Orthorhombic RuTl2 from first principles

RuTl2 was derived from RuAl2 (Fddd) by replacing Al by Tl.

Structure relaxed by PBEsol in the program VASP.

Computing times, on virtual CPUs of a shared server
Method | k-points | One run
PBEsol (VASP) | 10×10×10 | 3.3 min on 2 CPUs
One run is the wall time to compute the 6-atom cell from scratch, at fixed geometry with those k-points, plus any analysis of its bands, orbitals and charges, which differs between methods.

A machine-learned potential finds that this structure, once disturbed, distorts and gains at least 153 meV per atom. The density of states is a broadened average over interpolated bands, and can be 20% or more from the value at the Fermi level itself. The orbitals' densities at the program's own Fermi level add up to more than the PBEsol density of states. Two such values in three are over 10% too low, and some by half.

The crystal is orthorhombic (Fddd). Its primitive cell in JSON:
{"lattice_angstrom": [[0.0, 4.6122, 4.5802], [2.8788, 0.0, 4.5802], [2.8788, 4.6122, 0.0]], "species": ["Tl", "Tl", "Tl", "Tl", "Ru", "Ru"], "fractional": [[0.058, 0.442, 0.058], [0.442, 0.058, 0.442], [0.192, 0.808, 0.192], [0.808, 0.192, 0.808], [0.75, 0.75, 0.75], [0.5, 0.5, 0.5]]}

At 0 K, PBEsol finds it unstable, with imaginary vibration at the zone centre (down to 49i cm⁻¹). In PBEsol it is unstable against its elements.

Property | PBEsol
Formation energy (eV/atom) | 0.533
Volume per atom (Å³) | 20.27
Density of states at E_F (states/eV per atom) | 0.18
Highest phonon at Γ (cm⁻¹) | 203

It has no band gap in PBEsol, and the states at the Fermi level are mainly Ru d. PBE in the program GPAW has no result, as it relaxes the crystal to another structure. The machine-learned potential PET-OMAD-S has no result, as it relaxes the crystal to another structure.